Relaxed structures: Pb2ZnWO6

Hydrostatic pressure was applied to Pb2ZnWO6. The atoms and the lattice relaxed at each pressure.

Pb2ZnWO6 (I4/m), relaxed in HSE06 (VASP):
{"group": "I4/m", "cell": {"a": 5.619, "c": 8.115}, "sites": [["O", "4e", 0, 0, 0.263], ["O", "8h", 0.195, 0.7196, 0.5], ["Pb", "4d", 0, 0.5, 0.25], ["W", "2b", 0, 0, 0.5], ["Zn", "2a", 0, 0, 0]]}

Pb2ZnWO6 (I4/m), at 3 GPa, relaxed in HSE06 (VASP):
{"group": "I4/m", "cell": {"a": 5.58, "c": 8.077}, "sites": [["O", "4e", 0, 0, 0.2624], ["O", "8h", 0.1955, 0.7183, 0.5], ["Pb", "4d", 0, 0.5, 0.25], ["W", "2b", 0, 0, 0.5], ["Zn", "2a", 0, 0, 0]]}

Pb2ZnWO6 (I4/m), at 3 GPa, relaxed in PBEsol (Quantum ESPRESSO):
{"group": "I4/m", "cell": {"a": 5.539, "c": 8.077}, "sites": [["O", "4e", 0, 0, 0.2609], ["O", "8h", 0.1935, 0.7121, 0.5], ["Pb", "4d", 0, 0.5, 0.25], ["W", "2b", 0, 0, 0.5], ["Zn", "2a", 0, 0, 0]]}

Pb2ZnWO6 (I4/m), at 3 GPa, relaxed in r2SCAN (VASP):
{"group": "I4/m", "cell": {"a": 5.577, "c": 8.092}, "sites": [["O", "4e", 0, 0, 0.2613], ["O", "8h", 0.1969, 0.7167, 0.5], ["Pb", "4d", 0, 0.5, 0.25], ["W", "2b", 0, 0, 0.5], ["Zn", "2a", 0, 0, 0]]}

Pb2ZnWO6 (I4/m), at 6 GPa, relaxed in HSE06 (VASP):
{"group": "I4/m", "cell": {"a": 5.544, "c": 8.04}, "sites": [["O", "4e", 0, 0, 0.2618], ["O", "8h", 0.1958, 0.7171, 0.5], ["Pb", "4d", 0, 0.5, 0.25], ["W", "2b", 0, 0, 0.5], ["Zn", "2a", 0, 0, 0]]}

Pb2ZnWO6 (I4/m), at 6 GPa, relaxed in PBEsol (Quantum ESPRESSO):
{"group": "I4/m", "cell": {"a": 5.503, "c": 8.043}, "sites": [["O", "4e", 0, 0, 0.2604], ["O", "8h", 0.1936, 0.7108, 0.5], ["Pb", "4d", 0, 0.5, 0.25], ["W", "2b", 0, 0, 0.5], ["Zn", "2a", 0, 0, 0]]}

Pb2ZnWO6 (I4/m), at 6 GPa, relaxed in r2SCAN (VASP):
{"group": "I4/m", "cell": {"a": 5.542, "c": 8.054}, "sites": [["O", "4e", 0, 0, 0.2607], ["O", "8h", 0.1971, 0.7155, 0.5], ["Pb", "4d", 0, 0.5, 0.25], ["W", "2b", 0, 0, 0.5], ["Zn", "2a", 0, 0, 0]]}

Pb2ZnWO6 (I4/m), at 12 GPa, relaxed in HSE06 (VASP):
{"group": "I4/m", "cell": {"a": 5.481, "c": 7.974}, "sites": [["O", "4e", 0, 0, 0.2608], ["O", "8h", 0.1961, 0.7147, 0.5], ["Pb", "4d", 0, 0.5, 0.25], ["W", "2b", 0, 0, 0.5], ["Zn", "2a", 0, 0, 0]]}

Pb2ZnWO6 (I4/m), at 12 GPa, relaxed in PBEsol (Quantum ESPRESSO):
{"group": "I4/m", "cell": {"a": 5.441, "c": 7.981}, "sites": [["O", "4e", 0, 0, 0.2594], ["O", "8h", 0.1935, 0.7082, 0.5], ["Pb", "4d", 0, 0.5, 0.25], ["W", "2b", 0, 0, 0.5], ["Zn", "2a", 0, 0, 0]]}

Pb2ZnWO6 (I4/m), at 12 GPa, relaxed in r2SCAN (VASP):
{"group": "I4/m", "cell": {"a": 5.481, "c": 7.988}, "sites": [["O", "4e", 0, 0, 0.2597], ["O", "8h", 0.1973, 0.7133, 0.5], ["Pb", "4d", 0, 0.5, 0.25], ["W", "2b", 0, 0, 0.5], ["Zn", "2a", 0, 0, 0]]}
